CoPdSi (P-62m)

The starting structure is that of PdNiSi (P-62m), with Ni replaced by Co.

Method
PBEsol: plane-wave DFT (VASP), gave the structure
r2SCAN: meta-GGA DFT (our DFT code), at the PBEsol geometry
LDA: plane-wave DFT (our DFT code), relaxed for itself

Computing times, on virtual CPUs of a shared Intel Xeon (Granite Rapids) server
Method | k-points | One run
PBEsol (VASP) | 6×6×9 | not given
LDA (our DFT code) | 6×6×9 | 98 s on 2 CPUs
r2SCAN (our DFT code) | 6×6×9 | 4.4 min on 1 CPU
One run is the wall time to compute the 9-atom cell from scratch, at fixed geometry with those k-points, plus any analysis of its bands, orbitals and charges, which differs between methods.

The density of states is a broadened average over interpolated bands, and can be 20% or more from the value at the Fermi level itself. The spins were started parallel.

Structure
The crystal is hexagonal (P-62m). Its primitive cell in extended XYZ format, in Å:
9
Lattice="2.9758 -5.1542 0 2.9758 5.1542 0 0 0 3.5883" pbc="T T T"
Si 2.976 1.718 0
Si 2.976 -1.718 0
Si 0 0 1.794
Co 2.232 3.865 0
Co 1.488 0 0
Co 2.232 -3.865 0
Pd 1.209 2.094 1.794
Pd 3.534 0 1.794
Pd 1.209 -2.094 1.794

Properties
Property | PBEsol | r2SCAN | LDA
Formation energy (eV/atom) | −0.555 | n/a | n/a
Spin moment per atom (μB) | 0.15 | 0.38 | 0.00
Volume per atom (Å³) | 12.23 | n/a | n/a
Density of states within 0.4 eV of E_F (states/eV per atom) | 0.81 | 0.49 | 0.83

It has no band gap in PBEsol, and the states at the Fermi level are mainly Co d.